Computed properties of Cu5SnSb (P4/mmm)

Cu5SnSb was modelled from Pt5SnSb (P4/mmm) by replacing Pt by Cu.

The geometry is from r2SCAN (500 eV cutoff) under symmetry constraints. Values from the hybrid HSE06 and PBEsol follow a separate relaxation.

Computing times, on virtual CPUs of a shared AMD EPYC server
Method | k-points | One run
r2SCAN | 9×9×5 | 36 s on 1 CPU
PBEsol | 9×9×5 | 28 s on 1 CPU
r2SCAN+SOC | 9×9×5 | 55 s on 2 CPUs
HSE06 | 7×7×4 | 38 s on 4 CPUs
One run is the wall time to compute the 7-atom cell from scratch, at fixed geometry with those k-points, plus any analysis of its bands, orbitals and charges, which differs between methods.

The resistivity is only the part that phonons cause in a perfect, ordered crystal, by the Boltzmann equation with harmonic phonons and no thermal expansion. In tests, half of 74 compounds measured 1.1 to 2 times r2SCAN's value, or 1.2 to 2.1 times PBEsol's, in part from their defects. A quarter measured more, carbides often several times as much, and a few about a third less than was computed. The mean over directions is the inverse of the mean conductivity, and is near a polycrystal's value. HSE06 tends to make a metal's bands too wide and its moments too large, so a GGA is often nearer to measurement.

{"space_group": "P4/mmm (No. 123)", "abc_angstrom": [3.826, 3.826, 7.474], "angles": [90, 90, 90], "sites": [["Sn", "1c", 0.5, 0.5, 0], ["Sb", "1b", 0, 0, 0.5], ["Cu", "1a", 0, 0, 0], ["Cu", "4i", 0, 0.5, 0.2529]]}

Formation energy (eV/atom): r2SCAN gives 0.121, HSE06 gives 0.027, PBEsol gives 0.097
Volume per atom (Å³): r2SCAN gives 15.63, HSE06 gives 16.17, PBEsol gives 15.34
Resistivity from phonons at 300 K (mean over directions), in μΩ cm: r2SCAN gives 9.5, PBEsol gives 8.5
Bulk modulus (GPa): PBEsol gives 113

It has no band gap in r2SCAN, and the states at the Fermi level are mainly Cu d, Sb p and Sn p. It has none in HSE06 either.

At 0 K, r2SCAN finds no imaginary vibration in a supercell of 126 atoms. In r2SCAN it is unstable against its elements.